Relaxed structures: TaWAs2

The amount of Nb in TaWAs2 was varied, by putting it in place of one Ta atom in cells of 32 and 16 atoms. In each cell the atoms and the lattice relaxed.

Nb substituting for Ta in TaWAs2 (Pmm2), 12.5% Nb, relaxed in r2SCAN (VASP):
{"group": "Fmm2", "cell": {"a": 13.516, "b": 13.579, "c": 11.704}, "sites": [["As", "8c", 0, 0.125, 0.794], ["As", "8c", 0, 0.125, 0.2939], ["As", "16e", 0.1249, 0.125, 0.5399], ["As", "16e", 0.125, 0.1251, 0.0397], ["As", "16e", 0.2499, 0.125, 0.2939], ["Nb", "4a", 0, 0, 0.1256], ["Ta", "4a", 0, 0, 0.6258], ["Ta", "8b", 0.25, 0.25, 0.1256], ["Ta", "8c", 0, 0.25, 0.1257], ["Ta", "8d", 0.2499, 0, 0.6256], ["W", "8d", 0.1249, 0, 0.3742], ["W", "8d", 0.1251, 0, 0.8739], ["W", "16e", 0.1249, 0.25, 0.874]]}

Nb substituting for Ta in TaWAs2 (Pmm2), 12.5% Nb, relaxed in PBEsol (GPAW):
{"group": "Fmm2", "cell": {"a": 13.394, "b": 13.596, "c": 11.595}, "sites": [["As", "8c", 0, 0.1249, 0.2934], ["As", "8c", 0, 0.1249, 0.7937], ["As", "16e", 0.1248, 0.1249, 0.04], ["As", "16e", 0.1249, 0.125, 0.54], ["As", "16e", 0.2499, 0.125, 0.2936], ["Nb", "4a", 0, 0, 0.1254], ["Ta", "4a", 0, 0, 0.6256], ["Ta", "8b", 0.25, 0.25, 0.1253], ["Ta", "8c", 0, 0.25, 0.1255], ["Ta", "8d", 0.2499, 0, 0.6254], ["W", "8d", 0.1249, 0, 0.3744], ["W", "8d", 0.1251, 0, 0.8742], ["W", "16e", 0.1248, 0.25, 0.8743]]}

Nb substituting for Ta in TaWAs2 (Pmm2), 25% Nb, relaxed in r2SCAN (VASP):
{"group": "Fmm2", "cell": {"a": 6.781, "b": 13.524, "c": 11.718}, "sites": [["As", "8b", 0.25, 0.25, 0.0812], ["As", "8d", 0.2497, 0, 0.0811], ["As", "16e", 0.2498, 0.1249, 0.3353], ["Nb", "4a", 0, 0, 0.7494], ["Ta", "4a", 0, 0, 0.2494], ["Ta", "8c", 0, 0.2499, 0.2496], ["W", "8c", 0, 0.1249, 0.5007], ["W", "8c", 0, 0.1249, 0.0008]]}

Nb substituting for Ta in TaWAs2 (Pmm2), 25% Nb, relaxed in PBEsol (GPAW):
{"group": "Fmm2", "cell": {"a": 6.791, "b": 13.397, "c": 11.605}, "sites": [["As", "8b", 0.25, 0.25, 0.0814], ["As", "8d", 0.25, 0, 0.5816], ["As", "16e", 0.2498, 0.1248, 0.835], ["Nb", "4a", 0, 0, 0.7496], ["Ta", "4a", 0, 0, 0.2496], ["Ta", "8c", 0, 0.2498, 0.2498], ["W", "8c", 0, 0.1248, 0.5003], ["W", "8c", 0, 0.1248, 0.0007]]}
